Relaxed structures: Ga2TeSe

Shear strain was applied to Ga2TeSe between [100] and [010]. The strain is the decrease of the right angle between them, in hundredths of a radian. Indices refer to the conventional cell of the ordered crystal (Cm). Only the atoms relaxed in the strained cells.

Ga2TeSe (Cm), relaxed in LDA (CP2K):
{"group": "Cm", "cell": {"a": 10.249, "b": 3.932, "c": 5.447, "beta": 105.17}, "sites": [["Ga", "2a", 0.1108, 0, 0.9645], ["Ga", "2a", 0.3932, 0.5, 0.0613], ["Se", "2a", 0.3317, 0, 0.2919], ["Te", "2a", 0.1643, 0.5, 0.6823]]}

Ga2TeSe (Cm), +1.5% shear strain between [100] and [010], relaxed in PBE+D3(BJ) (VASP) (doubtful):
4
Lattice="-5.2594 -2.0307 0.0001 -5.2295 1.952 0.0001 1.4541 0.0109 -5.0891" pbc="T T T"
Ga 0.244 -0.007 -4.915
Te -5.971 -0.042 -3.416
Se -3.062 -0.025 -1.538
Ga -9.28 -0.061 -0.308

Ga2TeSe (Cm), +1.5% shear strain between [100] and [010], relaxed in LDA (CP2K):
4
Lattice="-5.1392 -2.0047 0.0027 -5.11 1.9271 0.0027 1.4234 0.0108 -5.2577" pbc="T T T"
Ga 0.237 -0.006 -5.071
Te -5.837 -0.04 -3.584
Se -2.984 -0.027 -1.533
Ga -9.068 -0.061 -0.317

Ga2TeSe (Cm), +3% shear strain between [100] and [010], relaxed in PBE+D3(BJ) (VASP) (doubtful):
4
Lattice="-5.2743 -2.07 0.0001 -5.2146 1.9127 0.0001 1.4541 0.0218 -5.0891" pbc="T T T"
Ga 0.244 -0.014 -4.915
Te -5.971 -0.084 -3.416
Se -3.062 -0.051 -1.538
Ga -9.28 -0.122 -0.308

Ga2TeSe (Cm), +3% shear strain between [100] and [010], relaxed in LDA (CP2K):
4
Lattice="-5.1538 -2.0436 0.0027 -5.0954 1.8883 0.0027 1.4234 0.0215 -5.2577" pbc="T T T"
Ga 0.238 -0.012 -5.071
Te -5.837 -0.079 -3.584
Se -2.984 -0.054 -1.533
Ga -9.068 -0.122 -0.317

Ga2TeSe (Cm), +4.5% shear strain between [100] and [010], relaxed in PBE+D3(BJ) (VASP) (doubtful):
4
Lattice="-5.2893 -2.1093 0.0001 -5.1997 1.8733 0.0001 1.4541 0.0327 -5.0891" pbc="T T T"
Ga 0.244 -0.022 -4.916
Te -5.97 -0.126 -3.416
Se -3.062 -0.076 -1.538
Ga -9.281 -0.183 -0.308

Ga2TeSe (Cm), +4.5% shear strain between [100] and [010], relaxed in LDA (CP2K):
4
Lattice="-5.1684 -2.0824 0.0027 -5.0808 1.8494 0.0027 1.4234 0.0323 -5.2577" pbc="T T T"
Ga 0.238 -0.019 -5.071
Te -5.837 -0.119 -3.584
Se -2.985 -0.081 -1.533
Ga -9.068 -0.183 -0.317
